Orthorhombic Hg3CTe from first principles

This crystal was built from Cd3CSe (Cmme; itself made from Cd3As2 by substitution) by replacing Se by Te, then replacing Cd by Hg.

The geometry is from PBE (GPAW, 550 eV cutoff) under symmetry constraints. Values from the machine-learned potential PET-MAD-S 1.6 follow a separate relaxation.

Computing times, on virtual CPUs of a shared server
Method | k-points | One run
PBE (GPAW) | 10×9×5 | 2.6 min on 2 CPUs
PET-MAD-S 1.6 | n/a | under 1 s on 1 CPU
One run is the wall time to compute the 5-atom cell from scratch, at fixed geometry with those k-points, plus any analysis of its bands, orbitals and charges, which differs between methods.

A machine-learned potential finds that this structure, once disturbed, distorts and gains at least 327 meV per atom. The density of states is a broadened average over interpolated bands, and can be 20% or more from the value at the Fermi level itself. The formation energy's elemental references include diamond-cubic C.

The crystal is orthorhombic (Pmmm). Its primitive cell in fractional coordinates:
a, b, c = 3.825, 4.228, 7.673 Å; α, β, γ = 90°, 90°, 90°
C 0.5 0.5 0.5
Te 0 0 0
Hg 0.5 0 0.5
Hg 0 0.5 0.2688
Hg 0 0.5 0.7312

At 0 K, PET-MAD-S 1.6 finds it unstable, with imaginary vibration at the zone centre (down to 216i cm⁻¹). In PBE it is unstable against its elements.

Formation energy (eV/atom): PBE gives 0.783, PET-MAD-S 1.6 gives 0.790
Volume per atom (Å³): PBE gives 24.82, PET-MAD-S 1.6 gives 23.78
Bulk modulus (GPa): PET-MAD-S 1.6 gives 53
Density of states at E_F (states/eV per atom): PBE gives 0.36

It has no band gap in PBE.